Relaxed structures: ScTiP

In ScTiP, every Ti atom was replaced by Zr or Ta. Each began in the structure of ScTiP, and the atoms and the lattice relaxed within its symmetry.

ScTiP (P4/nmm), relaxed in TPSS (VASP):
{"group": "P4/nmm", "origin": 2, "cell": {"a": 3.742, "c": 7.082}, "sites": [["P", "2c", 0.25, 0.25, 0.2566], ["Sc", "2c", 0.25, 0.25, 0.6443], ["Ti", "2a", 0.25, 0.75, 0]]}

ScTiP (P4/nmm), relaxed in MS-PBEl (VASP):
{"group": "P4/nmm", "origin": 2, "cell": {"a": 3.769, "c": 7.116}, "sites": [["P", "2c", 0.25, 0.25, 0.2562], ["Sc", "2c", 0.25, 0.25, 0.6446], ["Ti", "2a", 0.25, 0.75, 0]]}

ScZrP (P4/nmm), relaxed in PBEsol (our DFT code):
{"group": "P4/nmm", "origin": 2, "cell": {"a": 3.888, "c": 7.305}, "sites": [["P", "2c", 0.25, 0.25, 0.2719], ["Sc", "2c", 0.25, 0.25, 0.6381], ["Zr", "2a", 0.25, 0.75, 0]]}

ScZrP (P4/nmm), relaxed in TPSS (VASP):
{"group": "P4/nmm", "origin": 2, "cell": {"a": 3.93, "c": 7.356}, "sites": [["P", "2c", 0.25, 0.25, 0.2719], ["Sc", "2c", 0.25, 0.25, 0.6396], ["Zr", "2a", 0.25, 0.75, 0]]}

ScZrP (P4/nmm), relaxed in MS-PBEl (VASP):
{"group": "P4/nmm", "origin": 2, "cell": {"a": 3.954, "c": 7.376}, "sites": [["P", "2c", 0.25, 0.25, 0.2707], ["Sc", "2c", 0.25, 0.25, 0.6397], ["Zr", "2a", 0.25, 0.75, 0]]}

ScTaP (P4/nmm), relaxed in PBEsol (our DFT code):
{"group": "P4/nmm", "origin": 2, "cell": {"a": 3.771, "c": 7.139}, "sites": [["P", "2c", 0.25, 0.25, 0.2606], ["Sc", "2c", 0.25, 0.25, 0.6384], ["Ta", "2a", 0.25, 0.75, 0]]}

ScTaP (P4/nmm), relaxed in TPSS (VASP):
{"group": "P4/nmm", "origin": 2, "cell": {"a": 3.799, "c": 7.194}, "sites": [["P", "2c", 0.25, 0.25, 0.2602], ["Sc", "2c", 0.25, 0.25, 0.6394], ["Ta", "2a", 0.25, 0.75, 0]]}

ScTaP (P4/nmm), relaxed in MS-PBEl (VASP):
{"group": "P4/nmm", "origin": 2, "cell": {"a": 3.801, "c": 7.219}, "sites": [["P", "2c", 0.25, 0.25, 0.2579], ["Sc", "2c", 0.25, 0.25, 0.6389], ["Ta", "2a", 0.25, 0.75, 0]]}

ScZrP (P4/nmm), held on the lattice of ScTiP, relaxed in r2SCAN (our DFT code):
{"group": "P4/nmm", "origin": 2, "cell": {"a": 3.752, "c": 7.08}, "sites": [["P", "2c", 0.25, 0.25, 0.2772], ["Sc", "2c", 0.25, 0.25, 0.6374], ["Zr", "2a", 0.25, 0.75, 0]]}

ScZrP (P4/nmm), held on the lattice of ScTiP, relaxed in PBEsol (our DFT code):
{"group": "P4/nmm", "origin": 2, "cell": {"a": 3.71, "c": 7.031}, "sites": [["P", "2c", 0.25, 0.25, 0.277], ["Sc", "2c", 0.25, 0.25, 0.6369], ["Zr", "2a", 0.25, 0.75, 0]]}

ScZrP (P4/nmm), held on the lattice of ScTiP, relaxed in TPSS (VASP):
{"group": "P4/nmm", "origin": 2, "cell": {"a": 3.742, "c": 7.082}, "sites": [["P", "2c", 0.25, 0.25, 0.2767], ["Sc", "2c", 0.25, 0.25, 0.6376], ["Zr", "2a", 0.25, 0.75, 0]]}

ScZrP (P4/nmm), held on the lattice of ScTiP, relaxed in MS-PBEl (VASP):
{"group": "P4/nmm", "origin": 2, "cell": {"a": 3.77, "c": 7.114}, "sites": [["P", "2c", 0.25, 0.25, 0.2752], ["Sc", "2c", 0.25, 0.25, 0.6377], ["Zr", "2a", 0.25, 0.75, 0]]}
